Crystal record: RhNiCu2Al4 (Immm)

RhNiCu2Al4 was built from RhNiCu2Al4 (Amm2; itself made from AlCu by substitution) by rearranging the Ni and Cu atoms into a pattern of space group Immm.

We optimised the atoms and lattice with plane-wave r2SCAN in our DFT code, keeping the symmetry. We then ran the hybrid HSE06 (our DFT code) on the result. For comparison we relaxed it with PBEsol (our DFT code).

Computing times, on virtual CPUs of a shared AMD EPYC server
Method | k-points | One run
r2SCAN (our DFT code) | 6×6×6 | 2.6 min on 1 CPU
r2SCAN (GPAW) | 6×6×6 | not given
PBEsol (our DFT code) | 6×6×6 | 93 s on 1 CPU
r2SCAN (our DFT code, second run) | 6×6×6 | 2 min on 1 CPU
HSE06 (our DFT code) | 6×6×6 | 4.9 min on 8 CPUs
One run is the wall time to compute the 16-atom cell from scratch, at fixed geometry with those k-points, plus any analysis of its bands, orbitals and charges, which differs between methods.

The properties listed below are for a state with no moment on Ni. HSE06 tends to make a metal's bands too wide and its moments too large, so a GGA is often nearer to measurement. The density of states is a broadened average over interpolated bands, and can be 20% or more from the value at the Fermi level itself. The k-mesh alone can make changes of about 3% in the density of states, so its trend here is hardly resolved.

Property | Method and value
Formation energy (eV/atom) | r2SCAN gives −0.585, PBEsol gives −0.558
Volume per atom (Å³) | r2SCAN gives 12.70, PBEsol gives 12.66
Bulk modulus (GPa) | PBEsol gives 161
Density of states within 0.4 eV of E_F (states/eV per atom) | r2SCAN gives 0.29, HSE06 gives 0.24, PBEsol gives 0.30

It has no band gap in r2SCAN. It has none in HSE06 either.

At 0 K, PBEsol finds no imaginary vibration at the zone centre. In r2SCAN another ordering, of space group Amm2, lies 4 meV/atom lower.

The crystal is orthorhombic (Immm). Its primitive cell in extended XYZ format, in Å:
16
Lattice="-5.8807 0 0 0 -5.8609 0 -2.9404 2.9304 5.8956" pbc="T T T"
Al -5.881 1.464 2.96
Al -2.94 1.464 2.96
Al -5.881 -1.464 2.96
Al -2.94 -1.464 2.96
Al -2.941 -1.467 0.08
Al -5.88 -1.467 0.08
Al -2.941 -4.394 0.08
Al -5.88 -4.394 0.08
Ni -1.47 -2.93 1.517
Ni -4.411 0 1.523
Cu -4.411 -2.93 1.517
Cu -1.47 0 1.523
Cu -4.411 0 4.468
Cu -7.351 0 4.468
Rh -7.351 -2.93 4.468
Rh -4.411 -2.93 4.468